Relaxed structures: WMo

The amount of Nb in WMo was varied, by putting it in place of one W atom in cells of 32, 16 and 8 atoms. In each cell the atoms and the lattice relaxed.

WMo (Pm-3m), relaxed in AM05 (ABINIT):
{"group": "Pm-3m", "cell": {"a": 3.138}, "sites": [["Mo", "1b", 0.5, 0.5, 0.5], ["W", "1a", 0, 0, 0]]}

Nb substituting for W in WMo (Pm-3m), 6.25% Nb, relaxed in r2SCAN (VASP):
{"group": "Fm-3m", "cell": {"a": 12.669}, "sites": [["Mo", "32f", 0.1248, 0.1248, 0.3752], ["Mo", "32f", 0.1257, 0.1257, 0.1257], ["Nb", "4a", 0, 0, 0], ["W", "4b", 0, 0, 0.5], ["W", "8c", 0.25, 0.25, 0.25], ["W", "24d", 0, 0.25, 0.25], ["W", "24e", 0, 0, 0.2506]]}

Nb substituting for W in WMo (Pm-3m), 6.25% Nb, relaxed in PBEsol (VASP):
{"group": "Fm-3m", "cell": {"a": 12.586}, "sites": [["Mo", "32f", 0.1248, 0.1248, 0.3752], ["Mo", "32f", 0.1256, 0.1256, 0.1256], ["Nb", "4a", 0, 0, 0], ["W", "4b", 0, 0, 0.5], ["W", "8c", 0.25, 0.25, 0.25], ["W", "24d", 0, 0.25, 0.25], ["W", "24e", 0, 0, 0.2505]]}

Nb substituting for W in WMo (Pm-3m), 12.5% Nb, relaxed in r2SCAN (VASP):
{"group": "Pm-3m", "cell": {"a": 6.339}, "sites": [["Mo", "8g", 0.2509, 0.2509, 0.2509], ["Nb", "1a", 0, 0, 0], ["W", "1b", 0.5, 0.5, 0.5], ["W", "3c", 0, 0.5, 0.5], ["W", "3d", 0, 0, 0.5]]}

Nb substituting for W in WMo (Pm-3m), 12.5% Nb, relaxed in PBEsol (VASP):
{"group": "Pm-3m", "cell": {"a": 6.297}, "sites": [["Mo", "8g", 0.2508, 0.2508, 0.2508], ["Nb", "1a", 0, 0, 0], ["W", "1b", 0.5, 0.5, 0.5], ["W", "3c", 0, 0.5, 0.5], ["W", "3d", 0, 0, 0.5]]}

Nb substituting for W in WMo (Pm-3m), 25% Nb, relaxed in r2SCAN (VASP):
{"group": "Im-3m", "cell": {"a": 6.353}, "sites": [["Mo", "8c", 0.25, 0.25, 0.25], ["Nb", "2a", 0, 0, 0], ["W", "6b", 0, 0, 0.5]]}

Nb substituting for W in WMo (Pm-3m), 25% Nb, relaxed in PBEsol (VASP):
{"group": "Im-3m", "cell": {"a": 6.31}, "sites": [["Mo", "8c", 0.25, 0.25, 0.25], ["Nb", "2a", 0, 0, 0], ["W", "6b", 0, 0, 0.5]]}

Nb substituting for W in WMo (Pm-3m), 25% Nb, relaxed in AM05 (ABINIT):
{"group": "Im-3m", "cell": {"a": 6.301}, "sites": [["Mo", "8c", 0.25, 0.25, 0.25], ["Nb", "2a", 0, 0, 0], ["W", "6b", 0, 0, 0.5]]}
